Relaxed structures: Ba3HfSn2O9

Biaxial strain was applied to Ba3HfSn2O9 in the (001) plane. Positive strain is tensile. The atoms and the rest of the lattice relaxed, so that the only stress is the imposed one.

Ba3HfSn2O9 (P4/mmm), relaxed in optB88-vdW (CP2K):
{"group": "P4/mmm", "cell": {"a": 4.202, "c": 12.553}, "sites": [["Ba", "1b", 0, 0, 0.5], ["Ba", "2g", 0, 0, 0.1666], ["Hf", "1c", 0.5, 0.5, 0], ["O", "1d", 0.5, 0.5, 0.5], ["O", "2f", 0, 0.5, 0], ["O", "2h", 0.5, 0.5, 0.1653], ["O", "4i", 0, 0.5, 0.3323], ["Sn", "2h", 0.5, 0.5, 0.3325]]}

Ba3HfSn2O9 (P4/mmm), -1% biaxial strain in the (001) plane, relaxed in r2SCAN (VASP):
{"group": "P4/mmm", "cell": {"a": 4.109, "c": 12.474}, "sites": [["Ba", "1b", 0, 0, 0.5], ["Ba", "2g", 0, 0, 0.1681], ["Hf", "1c", 0.5, 0.5, 0], ["O", "1d", 0.5, 0.5, 0.5], ["O", "2f", 0, 0.5, 0], ["O", "2h", 0.5, 0.5, 0.1673], ["O", "4i", 0, 0.5, 0.3333], ["Sn", "2h", 0.5, 0.5, 0.3335]]}

Ba3HfSn2O9 (P4/mmm), -1% biaxial strain in the (001) plane, relaxed in PBE (VASP):
{"group": "P4/mmm", "cell": {"a": 4.148, "c": 12.584}, "sites": [["Ba", "1b", 0, 0, 0.5], ["Ba", "2g", 0, 0, 0.1678], ["Hf", "1c", 0.5, 0.5, 0], ["O", "1d", 0.5, 0.5, 0.5], ["O", "2f", 0, 0.5, 0], ["O", "2h", 0.5, 0.5, 0.1667], ["O", "4i", 0, 0.5, 0.3328], ["Sn", "2h", 0.5, 0.5, 0.3331]]}

Ba3HfSn2O9 (P4/mmm), -1% biaxial strain in the (001) plane, relaxed in optB88-vdW (CP2K):
{"group": "P4/mmm", "cell": {"a": 4.161, "c": 12.629}, "sites": [["Ba", "1b", 0, 0, 0.5], ["Ba", "2g", 0, 0, 0.1666], ["Hf", "1c", 0.5, 0.5, 0], ["O", "1d", 0.5, 0.5, 0.5], ["O", "2f", 0, 0.5, 0], ["O", "2h", 0.5, 0.5, 0.1652], ["O", "4i", 0, 0.5, 0.3323], ["Sn", "2h", 0.5, 0.5, 0.3325]]}

Ba3HfSn2O9 (P4/mmm), -2% biaxial strain in the (001) plane, relaxed in r2SCAN (VASP):
{"group": "P4/mmm", "cell": {"a": 4.068, "c": 12.555}, "sites": [["Ba", "1b", 0, 0, 0.5], ["Ba", "2g", 0, 0, 0.168], ["Hf", "1c", 0.5, 0.5, 0], ["O", "1d", 0.5, 0.5, 0.5], ["O", "2f", 0, 0.5, 0], ["O", "2h", 0.5, 0.5, 0.1672], ["O", "4i", 0, 0.5, 0.3333], ["Sn", "2h", 0.5, 0.5, 0.3334]]}

Ba3HfSn2O9 (P4/mmm), -2% biaxial strain in the (001) plane, relaxed in PBE (VASP):
{"group": "P4/mmm", "cell": {"a": 4.106, "c": 12.664}, "sites": [["Ba", "1b", 0, 0, 0.5], ["Ba", "2g", 0, 0, 0.1677], ["Hf", "1c", 0.5, 0.5, 0], ["O", "1d", 0.5, 0.5, 0.5], ["O", "2f", 0, 0.5, 0], ["O", "2h", 0.5, 0.5, 0.1666], ["O", "4i", 0, 0.5, 0.3329], ["Sn", "2h", 0.5, 0.5, 0.3331]]}

Ba3HfSn2O9 (P4/mmm), -2% biaxial strain in the (001) plane, relaxed in optB88-vdW (CP2K):
{"group": "P4/mmm", "cell": {"a": 4.119, "c": 12.71}, "sites": [["Ba", "1b", 0, 0, 0.5], ["Ba", "2g", 0, 0, 0.1665], ["Hf", "1c", 0.5, 0.5, 0], ["O", "1d", 0.5, 0.5, 0.5], ["O", "2f", 0, 0.5, 0], ["O", "2h", 0.5, 0.5, 0.1651], ["O", "4i", 0, 0.5, 0.3323], ["Sn", "2h", 0.5, 0.5, 0.3324]]}

Ba3HfSn2O9 (P4/mmm), -3% biaxial strain in the (001) plane, relaxed in r2SCAN (VASP):
{"group": "P4/mmm", "cell": {"a": 4.026, "c": 12.64}, "sites": [["Ba", "1b", 0, 0, 0.5], ["Ba", "2g", 0, 0, 0.1679], ["Hf", "1c", 0.5, 0.5, 0], ["O", "1d", 0.5, 0.5, 0.5], ["O", "2f", 0, 0.5, 0], ["O", "2h", 0.5, 0.5, 0.1671], ["O", "4i", 0, 0.5, 0.3333], ["Sn", "2h", 0.5, 0.5, 0.3334]]}

Ba3HfSn2O9 (P4/mmm), -3% biaxial strain in the (001) plane, relaxed in PBE (VASP):
{"group": "P4/mmm", "cell": {"a": 4.064, "c": 12.751}, "sites": [["Ba", "1b", 0, 0, 0.5], ["Ba", "2g", 0, 0, 0.1676], ["Hf", "1c", 0.5, 0.5, 0], ["O", "1d", 0.5, 0.5, 0.5], ["O", "2f", 0, 0.5, 0], ["O", "2h", 0.5, 0.5, 0.1665], ["O", "4i", 0, 0.5, 0.3329], ["Sn", "2h", 0.5, 0.5, 0.333]]}

Ba3HfSn2O9 (P4/mmm), -3% biaxial strain in the (001) plane, relaxed in optB88-vdW (CP2K):
{"group": "P4/mmm", "cell": {"a": 4.077, "c": 12.797}, "sites": [["Ba", "1b", 0, 0, 0.5], ["Ba", "2g", 0, 0, 0.1664], ["Hf", "1c", 0.5, 0.5, 0], ["O", "1d", 0.5, 0.5, 0.5], ["O", "2f", 0, 0.5, 0], ["O", "2h", 0.5, 0.5, 0.165], ["O", "4i", 0, 0.5, 0.3323], ["Sn", "2h", 0.5, 0.5, 0.3324]]}

Ba3HfSn2O9 (P4/mmm), -3% biaxial strain in the (001) plane, other dimensions held, relaxed in r2SCAN (VASP):
{"group": "P4/mmm", "cell": {"a": 4.026, "c": 12.399}, "sites": [["Ba", "1b", 0, 0, 0.5], ["Ba", "2g", 0, 0, 0.1679], ["Hf", "1c", 0.5, 0.5, 0], ["O", "1d", 0.5, 0.5, 0.5], ["O", "2f", 0, 0.5, 0], ["O", "2h", 0.5, 0.5, 0.1674], ["O", "4i", 0, 0.5, 0.3335], ["Sn", "2h", 0.5, 0.5, 0.3336]]}

Ba3HfSn2O9 (P4/mmm), -3% biaxial strain in the (001) plane, other dimensions held, relaxed in PBE (VASP):
{"group": "P4/mmm", "cell": {"a": 4.064, "c": 12.508}, "sites": [["Ba", "1b", 0, 0, 0.5], ["Ba", "2g", 0, 0, 0.1678], ["Hf", "1c", 0.5, 0.5, 0], ["O", "1d", 0.5, 0.5, 0.5], ["O", "2f", 0, 0.5, 0], ["O", "2h", 0.5, 0.5, 0.1668], ["O", "4i", 0, 0.5, 0.3331], ["Sn", "2h", 0.5, 0.5, 0.3333]]}

Ba3HfSn2O9 (P4/mmm), -3% biaxial strain in the (001) plane, other dimensions held, relaxed in optB88-vdW (CP2K):
{"group": "P4/mmm", "cell": {"a": 4.077, "c": 12.554}, "sites": [["Ba", "1b", 0, 0, 0.5], ["Ba", "2g", 0, 0, 0.1666], ["Hf", "1c", 0.5, 0.5, 0], ["O", "1d", 0.5, 0.5, 0.5], ["O", "2f", 0, 0.5, 0], ["O", "2h", 0.5, 0.5, 0.1655], ["O", "4i", 0, 0.5, 0.3326], ["Sn", "2h", 0.5, 0.5, 0.3327]]}
